Relaxed structures: AlAs

Films of AlAs with (11-20) faces were cut to different thicknesses. Each has the bulk's composition, and bare surfaces. The in-plane lattice was held at the bulk's, and all atoms relaxed.

The (11-20) surface of AlAs (P63mc), 6.0 Å film, relaxed in PBEsol (VASP):
12
Lattice="6.5881 0 0 0 6.9422 0 0 0 17.0108" pbc="T T F"
As 4.147 1.309 6.284
As 0.853 5.633 6.284
Al 6.422 0.784 6.914
Al 3.128 6.159 6.914
Al 3.455 2.2 8.505
As 0.926 2.333 8.505
As 4.22 4.609 8.505
Al 0.161 4.742 8.505
Al 6.422 0.784 10.097
Al 3.128 6.159 10.097
As 4.147 1.309 10.727
As 0.853 5.633 10.727
